Crystal record: Hg2V2O7 (C2/m)

Hg2V2O7 was modelled from Cd2V2O7 (C2/m) by replacing Cd by Hg.

Method
The geometry is from r2SCAN (VASP, 520 eV cutoff) under symmetry constraints. Single-point runs followed with the hybrid HSE06 (VASP). Values from PBEsol (VASP) follow a separate relaxation.

Computing times, on virtual CPUs of a shared Intel Xeon server
Method | k-points | One run
r2SCAN (VASP) | 5×5×6 | 4.4 min on 2 CPUs
PBEsol (VASP) | 5×5×6 | 4 min on 1 CPU
TASK (VASP) | 5×5×6 | 17 min on 2 CPUs
M08-SO (VASP) | 3×3×3 | 10 min on 8 CPUs
HSE06 (VASP) | 3×3×3 | 6.1 min on 8 CPUs
One run is the wall time to compute the 11-atom cell from scratch, at fixed geometry with those k-points, plus any analysis of its bands, orbitals and charges, which differs between methods.

A machine-learned potential finds that this structure, once disturbed, distorts and gains at least 10 meV per atom. Spin-orbit coupling is left out of the properties listed below, though the crystal holds Hg.

Properties
Band gap (eV): r2SCAN gives 2.00, HSE06 gives 3.02, PBEsol gives 1.64
Formation energy (eV/atom): r2SCAN gives −1.775, PBEsol gives −1.657
Volume per atom (Å³): r2SCAN gives 14.80, PBEsol gives 14.65
Mean static permittivity: PBEsol gives 17.9
Harmonic-mean electron mass (m_e): r2SCAN gives 1.152, PBEsol gives 1.145

In r2SCAN the gap is indirect; the valence edge is mainly O p and Hg d; the conduction edge is mainly V d. M08-SO typically makes a semiconductor's gap 1.7 eV too wide. The hybrid M08-SO in the program VASP disagrees on the band gap, giving 6.18 eV.

Stability
At 0 K, PBEsol finds almost no stiffness against one strain, though PBEsol in the program GPAW finds no imaginary vibration at the zone centre.

Structure
data_Hg2V2O7
_symmetry_space_group_name_H-M 'C2/m'
_symmetry_Int_Tables_number 12
_cell_length_a 7.291
_cell_length_b 9.113
_cell_length_c 5.04
_cell_angle_alpha 90
_cell_angle_beta 103.58
_cell_angle_gamma 90
loop_
_atom_site_label
_atom_site_fract_x
_atom_site_fract_y
_atom_site_fract_z
O1 0 0 0.5
O2 0.6094 0 0.2893
O3 0.2347 0.1539 0.2266
V1 0.2211 0 0.4131
Hg1 0 0.3015 0